Magnetic moments of Pr3Co13B2 (P6/mmm)

The starting structure is Materials Project mp-1209806.

Method
VASP relaxed the atoms and the lattice in PBE, with PBE PAW potentials (B, Co, Pr_3), a 520 eV cutoff, Gaussian smearing of 0.1 eV and 6×6×3 k-points along the computed cell's own vectors. The spins are collinear and spin–orbit coupling is left out, so no moment has an orbital part. An atom's moment is the part within a sphere round it, so the atoms' moments needn't add up to the cell's. In a test, such moments on V to Ni lay typically 0.2 to 0.4 μB from measured ordered moments.

Computing times, on virtual CPUs of a shared server
Method | k-points | Work | Runs | Total CPU time
PBE (VASP) | 6×6×3 | 1 cell of 18 atoms, relaxed | 4 | 6.9 h
A total includes any relaxation, mostly from another method's geometry, and further runs for band edges, spin states, other properties or references, whose cells and meshes can differ.

The 4f electrons of Pr are frozen in the core, as in Pr³⁺, so no computed moment includes theirs. By Hund's rules the free ion has 3.2 μB, from spin and orbit together, and a crystal's field can lower that. The PBE formation energy is against the pure elements, each relaxed by the same method, and has no fitted corrections. In a test on known compounds, such values lay typically 0.05 eV per atom from measured enthalpies, and over 0.18 in one case of ten. It doesn't show whether the crystal is stable against other compounds.

Structure
The crystal is hexagonal, P6/mmm (No. 191), with a = 5.093 Å, c = 10.734 Å. These and the sites are of the conventional cell, and the computed one has 18 atoms.

Element | Site | Position | Spin moment in PBE, without the 4f electrons of Pr (μB)
B | 2c | 1/3, 2/3, 0 | −0.04
Co | 3g | 0, 1/2, 1/2 | 1.48
Co | 4h | 1/3, 2/3, 0.3187 | 1.56
Co | 6i | 0, 1/2, 0.1343 | 0.70
Pr | 2e | 0, 0, 0.3227 | −0.19
Pr | 1a | 0, 0, 0 | −0.13

Results
Property | Method and value
Net spin moment of the 18-atom cell, without the 4f electrons of Pr | PBE gives 13.58 μB
Formation energy | PBE gives −0.130 eV/atom
Volume | PBE gives 13.40 Å³ per atom

In PBE the state given has parallel spins, and no gap or one of under 0.1 eV. Its spins started with sizes of 2.5 μB on Co. The crystal was first relaxed from a start with parallel spins, and two other patterns of signs were then tried at that geometry. Both ended with much the same moments as the first. An order that wasn't tried may lie lower. The relaxation kept the symmetry of the atoms and their starting spins. Any distortions of under 0.02 Å were then averaged out.

Experiment
The measured lattice constant a is 5.0672 Å (Chen et al., 1999), while PBE gives 5.093 Å. The measured lattice constant c is 10.685 Å (Chen et al., 1999), while PBE gives 10.734 Å. The measured saturation moment per atom is 1.111 μB at 5 K (Chen et al., 1999; it includes the orbital moment).